Relaxed structures: La2ScPd4Sb3

In La2ScPd4Sb3, one La atom in 6 was replaced by K, Sr or Y. All runs used one cell of 30 atoms, in which the atoms and the lattice relaxed.

La2ScPd4Sb3 (C222), relaxed in r2SCAN:
{"group": "C222", "cell": {"a": 6.33, "b": 6.331, "c": 11.333}, "sites": [["La", "4k", 0.25, 0.25, 0.7256], ["Pd", "2c", 0, 0.5, 0.5], ["Pd", "2d", 0, 0, 0.5], ["Pd", "4k", 0.25, 0.25, 0.1358], ["Sb", "2b", 0, 0.5, 0], ["Sb", "4k", 0.25, 0.25, 0.367], ["Sc", "2a", 0, 0, 0]]}

La2ScPd4Sb3 (C222), relaxed in PBEsol:
{"group": "C222", "cell": {"a": 6.263, "b": 6.263, "c": 11.217}, "sites": [["La", "4k", 0.25, 0.25, 0.7277], ["Pd", "2c", 0, 0.5, 0.5], ["Pd", "2d", 0, 0, 0.5], ["Pd", "4k", 0.25, 0.25, 0.1361], ["Sb", "2b", 0, 0.5, 0], ["Sb", "4k", 0.25, 0.25, 0.3672], ["Sc", "2a", 0, 0, 0]]}

La2ScPd4Sb3 (C222), relaxed in HSE06:
{"group": "C222", "cell": {"a": 6.315, "b": 6.318, "c": 11.33}, "sites": [["La", "4k", 0.25, 0.25, 0.7222], ["Pd", "2c", 0, 0.5, 0.5], ["Pd", "2d", 0, 0, 0.5], ["Pd", "4k", 0.25, 0.25, 0.1362], ["Sb", "2b", 0, 0.5, 0], ["Sb", "4k", 0.25, 0.25, 0.3672], ["Sc", "2a", 0, 0, 0]]}

K substituting for La in La2ScPd4Sb3 (C222), 1 in 6, relaxed in r2SCAN:
30
Lattice="4.4841 4.4877 0 -4.4792 8.9705 0 0 0 11.3309" pbc="T T T"
Sc 0.007 0.012 0.015
Sc -0.006 4.474 0.015
Pd 2.243 4.487 1.529
Pd -2.172 8.942 1.535
Pd 2.179 9.002 1.535
K 0.001 2.243 2.955
La 0.028 6.735 3.126
La -0.021 11.21 3.126
Sb -2.22 4.476 4.172
Sb 2.243 4.487 4.179
Sb -2.257 8.98 4.172
Pd 0.003 8.972 5.644
Pd 0.016 4.563 5.696
Pd -2.239 6.728 5.664
Pd 2.175 6.726 5.7
Pd -2.169 11.219 5.7
Pd -0.01 13.381 5.696
Sb 0.001 2.243 7.132
Sb -0.029 6.764 7.189
Sb 0.036 11.18 7.189
La -2.22 4.467 8.248
La 2.243 4.487 8.242
La -2.258 8.989 8.248
Pd 0.001 2.243 9.785
Pd 0.001 6.713 9.786
Pd 0.006 11.231 9.786
Sb -2.239 6.728 11.305
Sb 2.223 6.734 11.311
Sc 0.003 8.972 11.304
Sb -2.216 11.21 11.311

K substituting for La in La2ScPd4Sb3 (C222), 1 in 6, relaxed in PBEsol:
30
Lattice="4.4414 4.44 0 -4.4374 8.8761 0 0 0 11.2115" pbc="T T T"
Sc 0.007 0.012 0.018
Sc -0.006 4.426 0.018
Pd 2.221 4.439 1.518
Pd -2.153 8.851 1.52
Pd 2.158 8.904 1.52
K 0.001 2.219 2.919
La 0.023 6.666 3.07
La -0.017 11.089 3.07
Sb -2.196 4.427 4.127
Sb 2.221 4.439 4.14
Sb -2.24 8.888 4.127
Pd 0.011 4.515 5.639
Pd -2.218 6.657 5.599
Pd 2.155 6.659 5.641
Pd 0.003 8.877 5.579
Pd -2.149 11.096 5.641
Pd -0.006 13.24 5.639
Sb 0.001 2.219 7.051
Sb -0.031 6.697 7.114
Sb 0.036 11.057 7.114
La -2.198 4.42 8.178
La 2.221 4.439 8.17
La -2.238 8.894 8.178
Pd 0.001 2.219 9.676
Pd 0 6.639 9.684
Pd 0.005 11.115 9.684
Sb -2.218 6.657 11.188
Sb 2.203 6.662 11.191
Sc 0.003 8.877 11.181
Sb -2.198 11.093 11.191

K substituting for La in La2ScPd4Sb3 (C222), 1 in 6, relaxed in HSE06:
30
Lattice="4.4729 4.4776 0 -4.4668 8.9492 0 0 0 11.3347" pbc="T T T"
Sc 0.006 0.007 0.011
Sc -0.004 4.469 0.011
Pd 2.237 4.477 1.537
Pd -2.169 8.92 1.541
Pd 2.177 8.982 1.541
K 0.001 2.238 2.964
La 0.028 6.718 3.167
La -0.02 11.185 3.167
Sb -2.216 4.462 4.179
Sb 2.237 4.477 4.188
Sb -2.249 8.963 4.179
Pd 0.017 4.556 5.696
Pd -2.232 6.712 5.667
Pd 2.168 6.709 5.705
Pd 0.004 8.951 5.654
Pd -2.16 11.193 5.705
Pd -0.009 13.346 5.696
Sb 0.001 2.238 7.137
Sb -0.033 6.747 7.188
Sb 0.041 11.155 7.188
La -2.215 4.455 8.22
La 2.237 4.477 8.207
La -2.249 8.969 8.22
Pd 0.001 2.238 9.791
Pd 0 6.702 9.781
Pd 0.008 11.2 9.781
Sb -2.232 6.712 11.307
Sb 2.213 6.719 11.312
Sc 0.004 8.951 11.305
Sb -2.205 11.184 11.312

Sr substituting for La in La2ScPd4Sb3 (C222), 1 in 6, relaxed in r2SCAN:
30
Lattice="4.4782 4.4828 0 -4.4754 8.9627 0 0 0 11.3431" pbc="T T T"
Pd 2.24 4.482 1.54
Pd -2.214 8.952 1.537
Pd 2.218 8.976 1.537
Sr 0 2.241 3.059
La 0.013 6.722 3.113
La -0.009 11.205 3.113
Sb -2.234 4.484 4.167
Sb 2.24 4.482 4.177
Sb -2.24 8.961 4.167
Pd 0.001 4.53 5.694
Pd -2.237 6.722 5.679
Pd 2.203 6.725 5.684
Pd 0.002 8.964 5.663
Pd -2.199 11.202 5.684
Pd 0.003 13.397 5.694
Sb 0 2.241 7.153
Sb -0.011 6.746 7.192
Sb 0.015 11.181 7.192
La -2.225 4.472 8.247
La 2.24 4.482 8.232
La -2.249 8.972 8.247
Pd 0 2.241 9.79
Pd 0.002 6.721 9.801
Pd 0.002 11.206 9.801
Sc -0.001 0.003 11.341
Sc 0.002 4.479 11.341
Sb -2.237 6.722 11.331
Sb 2.235 6.725 11.333
Sc 0.002 8.964 11.332
Sb -2.231 11.202 11.333

Sr substituting for La in La2ScPd4Sb3 (C222), 1 in 6, relaxed in PBEsol:
30
Lattice="4.4339 4.435 0 -4.4319 8.8681 0 0 0 11.2246" pbc="T T T"
Sc -0.001 0.004 -0.001
Sc 0.001 4.43 -0.001
Pd 2.217 4.435 1.529
Pd -2.194 8.859 1.523
Pd 2.196 8.878 1.523
Sr 0 2.217 3.019
La 0.011 6.652 3.06
La -0.008 11.086 3.06
Sb -2.212 4.437 4.124
Sb 2.217 4.435 4.138
Sb -2.22 8.865 4.124
Pd -0.002 4.481 5.634
Pd -2.216 6.651 5.618
Pd 2.18 6.657 5.624
Pd 0.001 8.869 5.601
Pd -2.178 11.08 5.624
Pd 0.005 13.257 5.634
Sb 0 2.217 7.074
Sb -0.012 6.676 7.117
Sb 0.015 11.061 7.117
La -2.203 4.425 8.178
La 2.217 4.435 8.162
La -2.228 8.877 8.178
Pd 0 2.217 9.683
Pd 0.001 6.648 9.698
Pd 0.002 11.089 9.698
Sb -2.216 6.651 11.214
Sb 2.213 6.653 11.213
Sc 0.001 8.869 11.213
Sb -2.21 11.085 11.213

Sr substituting for La in La2ScPd4Sb3 (C222), 1 in 6, relaxed in HSE06:
30
Lattice="4.4692 4.4729 0 -4.4647 8.9414 0 0 0 11.3406" pbc="T T T"
Pd 2.235 4.472 1.546
Pd -2.209 8.929 1.541
Pd 2.215 8.957 1.541
Sr 0.001 2.236 3.082
La 0.013 6.706 3.152
La -0.007 11.18 3.152
Sb -2.232 4.472 4.171
Sb 2.235 4.472 4.18
Sb -2.231 8.941 4.171
Pd 0.002 4.521 5.69
Pd -2.232 6.706 5.68
Pd 2.199 6.707 5.683
Pd 0.003 8.943 5.665
Pd -2.194 11.178 5.683
Pd 0.003 13.365 5.69
Sb 0.001 2.236 7.152
Sb -0.01 6.731 7.187
Sb 0.016 11.155 7.187
La -2.221 4.462 8.211
La 2.235 4.472 8.192
La -2.242 8.951 8.211
Pd 0.001 2.236 9.788
Pd 0.003 6.708 9.793
Pd 0.003 11.178 9.793
Sc 0.003 4.472 11.337
Sc 4.468 4.473 11.337
Sb -2.232 6.706 11.326
Sb 2.229 6.71 11.329
Sc 0.003 8.943 11.329
Sb -2.223 11.176 11.329

Y substituting for La in La2ScPd4Sb3 (C222), 1 in 6, relaxed in r2SCAN:
30
Lattice="4.4579 4.439 0 -4.4556 8.8757 0 0 0 11.3969" pbc="T T T"
Sc 0.005 0.037 0.035
Sc -0.004 4.402 0.035
Sb -2.227 6.657 0.01
Pd 2.229 4.439 1.556
Pd 2.236 8.848 1.556
Pd -2.233 8.905 1.556
La 0.008 6.657 3.094
La -0.005 11.096 3.094
Y 0 2.219 3.354
Sb -2.212 4.427 4.165
Sb 2.229 4.439 4.151
Sb -2.243 8.887 4.165
Pd -0.009 0.017 5.683
Pd 2.204 2.229 5.676
Pd 0.009 4.421 5.683
Pd 2.255 6.648 5.676
Pd -2.227 6.657 5.682
Pd 0.002 8.876 5.67
Sb 0 2.219 7.225
Sb 0.007 6.655 7.203
Sb -0.004 11.097 7.203
La -2.229 4.442 8.27
La 2.229 4.439 8.298
La -2.226 8.871 8.27
Pd 0 2.219 9.839
Pd -0.016 6.639 9.833
Pd 0.019 11.113 9.833
Sb 2.212 6.646 11.376
Sc 0.002 8.876 11.384
Sb -2.209 11.107 11.376

Y substituting for La in La2ScPd4Sb3 (C222), 1 in 6, relaxed in PBEsol:
30
Lattice="4.4086 4.3896 0 -4.407 8.7775 0 0 0 11.2941" pbc="T T T"
Sc 0.005 0.033 0.032
Sc -0.004 4.356 0.032
Sb -2.203 6.583 0.012
Pd 2.205 4.389 1.547
Pd 2.212 8.748 1.547
Pd -2.21 8.808 1.547
La 0.007 6.583 3.047
La -0.005 10.973 3.047
Y 0 2.195 3.283
Sb -2.19 4.381 4.13
Sb 2.205 4.389 4.119
Sb -2.216 8.786 4.13
Pd -0.007 0.013 5.633
Pd 2.185 2.202 5.63
Pd 0.007 4.376 5.633
Pd -2.203 6.583 5.635
Pd 2.224 6.576 5.63
Pd 0.001 8.778 5.622
Sb 0.006 6.583 7.139
Sb -0.004 10.973 7.139
Sb 0 2.195 7.156
La -2.205 4.391 8.217
La 2.205 4.389 8.239
La -2.202 8.775 8.217
Pd 0 2.195 9.743
Pd -0.017 6.565 9.739
Pd 0.019 10.991 9.739
Sb 2.189 6.572 11.272
Sc 0.001 8.778 11.282
Sb -2.187 10.984 11.272

Y substituting for La in La2ScPd4Sb3 (C222), 1 in 6, relaxed in HSE06:
30
Lattice="4.4477 4.4285 0 -4.4433 8.8527 0 0 0 11.4021" pbc="T T T"
Sc 0.006 0.038 0.036
Sc -0.004 4.389 0.036
Sb -2.221 6.64 0.013
Pd 2.225 4.428 1.565
Pd 2.23 8.824 1.561
Pd -2.224 8.884 1.561
La 0.01 6.641 3.13
La -0.004 11.068 3.13
Y 0.001 2.214 3.394
Sb -2.206 4.416 4.169
Sb 2.225 4.428 4.161
Sb -2.236 8.864 4.169
Pd -0.006 0.012 5.689
Pd 2.204 2.221 5.682
Pd 0.008 4.415 5.689
Pd -2.221 6.64 5.683
Pd 2.245 6.635 5.682
Pd 0.003 8.854 5.672
Sb 0.001 2.214 7.223
Sb 0.006 6.642 7.206
Sb 0 11.067 7.206
La -2.222 4.431 8.236
La -2.22 8.849 8.236
La 2.225 4.428 8.264
Pd 0.001 2.214 9.838
Pd -0.017 6.621 9.832
Pd 0.023 11.087 9.832
Sb 2.205 6.628 11.377
Sc 0.003 8.854 11.384
Sb -2.199 11.08 11.377
